Crystal record: Ir3RhCo2Al6 (P-3m1)

The starting structure is that of IrCoAl2 (Fm-3m), with 1/3 of the Co replaced by Rh in one ordered arrangement.

Method
The geometry is from PBE (VASP, 500 eV cutoff) under symmetry constraints. Values from the machine-learned potential PET-OMat-S follow a separate relaxation.

Computing times, on virtual CPUs of a shared server
Method | k-points | One run
PBE (VASP) | 9×9×3 | 2.9 min on 6 CPUs
PET-OMat-S | n/a | under 1 s on 1 CPU
One run is the wall time to compute the 12-atom cell from scratch, at fixed geometry with those k-points, plus any analysis of its bands, orbitals and charges, which differs between methods.

The density of states is a broadened average over interpolated bands, and can be 20% or more from the value at the Fermi level itself. The orbitals' densities at the program's own Fermi level add up to more than the PBE density of states. Two such values in three are over 10% too low, and some by half. The spins were started parallel, and another order may lie lower.

Structure
The crystal is trigonal (P-3m1). Its primitive cell in fractional coordinates:
a, b, c = 4.196, 4.196, 10.3 Å; α, β, γ = 90°, 90°, 120°
Al 0.3333 0.6667 0.5826
Al 0.6667 0.3333 0.4174
Al 0 0 0.2545
Al 0.3333 0.6667 0.0878
Al 0.6667 0.3333 0.9122
Al 0 0 0.7455
Co 0.6667 0.3333 0.6654
Co 0.3333 0.6667 0.3346
Rh 0 0 0
Ir 0 0 0.5
Ir 0.6667 0.3333 0.1696
Ir 0.3333 0.6667 0.8304

Properties
Property | PBE | PET-OMat-S
Formation energy (eV/atom) | −0.861 | −0.867
Spin moment per atom (μB) | 0.03 | n/a
Volume per atom (Å³) | 13.09 | 13.06
Bulk modulus (GPa) | n/a | 202
Density of states within 0.4 eV of E_F (states/eV per atom) | 0.35 | n/a

It has no band gap in PBE, and the states at the Fermi level are mainly Co d and Ir d.

Stability
At 0 K, PET-OMat-S finds no imaginary vibration in a supercell of 48 atoms.